Relaxed structures: SnSi4C3Ge2

Hydrostatic pressure was applied to SnSi4C3Ge2. The atoms and the lattice relaxed at each pressure.

SnSi4C3Ge2 (P3m1), relaxed in PBEsol (VASP):
{"group": "P3m1", "cell": {"a": 3.464, "c": 14.668}, "sites": [["C", "1b", "1/3", "2/3", 0.2648], ["C", "1b", "1/3", "2/3", 0.8653], ["C", "1c", "2/3", "1/3", 0.431], ["Ge", "1a", 0, 0, 0.6339], ["Ge", "1c", "2/3", "1/3", 0.0671], ["Si", "1b", "1/3", "2/3", 0.3945], ["Si", "1b", "1/3", "2/3", 0.9926], ["Si", "1c", "2/3", "1/3", 0.2296], ["Si", "1c", "2/3", "1/3", 0.5599], ["Sn", "1a", 0, 0, 0.8114]]}

SnSi4C3Ge2 (P3m1), at 2.5 GPa, relaxed in PBEsol (VASP):
{"group": "P3m1", "cell": {"a": 3.437, "c": 14.601}, "sites": [["C", "1b", "1/3", "2/3", 0.2646], ["C", "1b", "1/3", "2/3", 0.8653], ["C", "1c", "2/3", "1/3", 0.4306], ["Ge", "1a", 0, 0, 0.6344], ["Ge", "1c", "2/3", "1/3", 0.0677], ["Si", "1b", "1/3", "2/3", 0.3945], ["Si", "1b", "1/3", "2/3", 0.9926], ["Si", "1c", "2/3", "1/3", 0.2296], ["Si", "1c", "2/3", "1/3", 0.5596], ["Sn", "1a", 0, 0, 0.8111]]}

SnSi4C3Ge2 (P3m1), at 5 GPa, relaxed in PBEsol (VASP):
{"group": "P3m1", "cell": {"a": 3.411, "c": 14.541}, "sites": [["C", "1b", "1/3", "2/3", 0.2645], ["C", "1b", "1/3", "2/3", 0.8653], ["C", "1c", "2/3", "1/3", 0.4303], ["Ge", "1a", 0, 0, 0.6348], ["Ge", "1c", "2/3", "1/3", 0.0682], ["Si", "1b", "1/3", "2/3", 0.3946], ["Si", "1b", "1/3", "2/3", 0.9925], ["Si", "1c", "2/3", "1/3", 0.2297], ["Si", "1c", "2/3", "1/3", 0.5593], ["Sn", "1a", 0, 0, 0.8108]]}

SnSi4C3Ge2 (P3m1), at 10 GPa, relaxed in PBEsol (VASP):
{"group": "P3m1", "cell": {"a": 3.363, "c": 14.447}, "sites": [["C", "1b", "1/3", "2/3", 0.2644], ["C", "1b", "1/3", "2/3", 0.8654], ["C", "1c", "2/3", "1/3", 0.4297], ["Ge", "1a", 0, 0, 0.6354], ["Ge", "1c", "2/3", "1/3", 0.0696], ["Si", "1b", "1/3", "2/3", 0.3947], ["Si", "1b", "1/3", "2/3", 0.9921], ["Si", "1c", "2/3", "1/3", 0.2302], ["Si", "1c", "2/3", "1/3", 0.5587], ["Sn", "1a", 0, 0, 0.8099]]}
